Relaxed structures: Mo4NiCuAl10

One point defect at a time was put into Mo4NiCuAl10: Al vacancy (next to 8 Al and 4 Mo); Mo vacancy (site 2 of 3). The perfect cell has 32 atoms. Its lattice was held, and the atoms relaxed.

Mo4NiCuAl10 (Pmmm), relaxed in r2SCAN+rVV10:
{"group": "Pmmm", "cell": {"a": 3.744, "b": 7.486, "c": 8.186}, "sites": [["Al", "2o", 0.5, 0.2512, 0], ["Al", "2s", 0.5, 0, 0.2611], ["Al", "2t", 0.5, 0.5, 0.2651], ["Al", "4u", 0, 0.2525, 0.2632], ["Cu", "1c", 0, 0, 0.5], ["Mo", "1a", 0, 0, 0], ["Mo", "1e", 0, 0.5, 0], ["Mo", "2p", 0.5, 0.2499, 0.5], ["Ni", "1g", 0, 0.5, 0.5]]}

A neutral Al vacancy (next to 8 Al and 4 Mo) in Mo4NiCuAl10 (Pmmm), 32-atom cell, spin-polarized, relaxed in r2SCAN:
{"group": "Fmm2", "cell": {"a": 7.501, "b": 16.395, "c": 14.999}, "sites": [["Al", "4a", 0, 0, 0.1279], ["Al", "4a", 0, 0, 0.6231], ["Al", "4a", 0, 0, 0.8748], ["Al", "8c", 0, 0.1256, 0.4987], ["Al", "8c", 0, 0.127, 0.2515], ["Al", "8c", 0, 0.1295, 0.9998], ["Al", "8c", 0, 0.1307, 0.7501], ["Al", "16e", 0.248, 0.1262, 0.3752], ["Al", "16e", 0.2499, 0.1301, 0.1247], ["Cu", "8b", 0.25, 0.25, 0.2505], ["Mo", "8c", 0, 0.2483, 0.3773], ["Mo", "8c", 0, 0.2499, 0.6228], ["Mo", "8d", 0.2439, 0, 0.0022], ["Mo", "8d", 0.244, 0, 0.7479], ["Ni", "8b", 0.25, 0.25, 0.4987]]}

A neutral Al vacancy (next to 8 Al and 4 Mo) in Mo4NiCuAl10 (Pmmm), 32-atom cell, spin-polarized, relaxed in PBEsol:
{"group": "Fmm2", "cell": {"a": 7.483, "b": 16.379, "c": 14.961}, "sites": [["Al", "4a", 0, 0, 0.1276], ["Al", "4a", 0, 0, 0.6228], ["Al", "4a", 0, 0, 0.8749], ["Al", "8c", 0, 0.1267, 0.4986], ["Al", "8c", 0, 0.1269, 0.2516], ["Al", "8c", 0, 0.1308, 0.9997], ["Al", "8c", 0, 0.131, 0.7502], ["Al", "16e", 0.2477, 0.1268, 0.3753], ["Al", "16e", 0.2499, 0.1309, 0.1246], ["Cu", "8b", 0.25, 0.25, 0.2506], ["Mo", "8c", 0, 0.2483, 0.3766], ["Mo", "8c", 0, 0.25, 0.6234], ["Mo", "8d", 0.244, 0, 0.748], ["Mo", "8d", 0.244, 0, 0.002], ["Ni", "8b", 0.25, 0.25, 0.499]]}

A neutral Al vacancy (next to 8 Al and 4 Mo) in Mo4NiCuAl10 (Pmmm), 32-atom cell, spin-polarized, relaxed in r2SCAN+rVV10:
{"group": "Fmm2", "cell": {"a": 7.487, "b": 16.373, "c": 14.972}, "sites": [["Al", "4a", 0, 0, 0.3722], ["Al", "4a", 0, 0, 0.6252], ["Al", "4a", 0, 0, 0.8768], ["Al", "8c", 0, 0.1256, 0.0014], ["Al", "8c", 0, 0.127, 0.2485], ["Al", "8c", 0, 0.1296, 0.5002], ["Al", "8c", 0, 0.1307, 0.7498], ["Al", "16e", 0.2479, 0.1262, 0.1248], ["Al", "16e", 0.2499, 0.1301, 0.3753], ["Cu", "8b", 0.25, 0.25, 0.2495], ["Mo", "8c", 0, 0.2484, 0.1228], ["Mo", "8c", 0, 0.2499, 0.8772], ["Mo", "8d", 0.2441, 0, 0.4979], ["Mo", "8d", 0.2443, 0, 0.752], ["Ni", "8b", 0.25, 0.25, 0.0013]]}

A neutral Mo vacancy (site 2 of 3) in Mo4NiCuAl10 (Pmmm), 32-atom cell, relaxed in r2SCAN:
{"group": "Fmm2", "cell": {"a": 7.501, "b": 16.395, "c": 14.999}, "sites": [["Al", "8c", 0, 0.1113, 0.2507], ["Al", "8c", 0, 0.1184, 0.7489], ["Al", "8c", 0, 0.1192, 0.9974], ["Al", "8c", 0, 0.1196, 0.502], ["Al", "8c", 0, 0.2442, 0.1259], ["Al", "8c", 0, 0.2483, 0.3741], ["Al", "16e", 0.249, 0.1175, 0.3736], ["Al", "16e", 0.2498, 0.1166, 0.6265], ["Cu", "8d", 0.2326, 0, 0.0058], ["Mo", "4a", 0, 0, 0.3827], ["Mo", "4a", 0, 0, 0.6249], ["Mo", "4a", 0, 0, 0.8704], ["Mo", "8b", 0.25, 0.25, 0.0011], ["Mo", "8b", 0.25, 0.25, 0.249], ["Ni", "8d", 0.2382, 0, 0.2433]]}

A neutral Mo vacancy (site 2 of 3) in Mo4NiCuAl10 (Pmmm), 32-atom cell, relaxed in PBEsol:
{"group": "Fmm2", "cell": {"a": 7.483, "b": 16.379, "c": 14.961}, "sites": [["Al", "8c", 0, 0.1107, 0.2506], ["Al", "8c", 0, 0.1181, 0.7489], ["Al", "8c", 0, 0.119, 0.9974], ["Al", "8c", 0, 0.1195, 0.502], ["Al", "8c", 0, 0.2442, 0.1259], ["Al", "8c", 0, 0.2484, 0.3741], ["Al", "16e", 0.249, 0.1173, 0.3736], ["Al", "16e", 0.25, 0.1163, 0.1264], ["Cu", "8d", 0.2318, 0, 0.0059], ["Mo", "4a", 0, 0, 0.383], ["Mo", "4a", 0, 0, 0.6246], ["Mo", "4a", 0, 0, 0.8705], ["Mo", "8b", 0.25, 0.25, 0.0012], ["Mo", "8b", 0.25, 0.25, 0.2489], ["Ni", "8d", 0.239, 0, 0.2438]]}

A neutral Mo vacancy (site 2 of 3) in Mo4NiCuAl10 (Pmmm), 32-atom cell, relaxed in r2SCAN+rVV10:
{"group": "Fmm2", "cell": {"a": 7.487, "b": 16.373, "c": 14.972}, "sites": [["Al", "8c", 0, 0.1114, 0.2494], ["Al", "8c", 0, 0.1184, 0.7512], ["Al", "8c", 0, 0.1191, 0.5025], ["Al", "8c", 0, 0.1196, 0.9979], ["Al", "8c", 0, 0.2443, 0.3742], ["Al", "8c", 0, 0.2484, 0.1259], ["Al", "16e", 0.249, 0.1176, 0.1264], ["Al", "16e", 0.2497, 0.1165, 0.3735], ["Cu", "8d", 0.2324, 0, 0.4942], ["Mo", "4a", 0, 0, 0.1172], ["Mo", "4a", 0, 0, 0.6297], ["Mo", "4a", 0, 0, 0.8752], ["Mo", "8b", 0.25, 0.25, 0.251], ["Mo", "8b", 0.25, 0.25, 0.499], ["Ni", "8d", 0.238, 0, 0.2565]]}
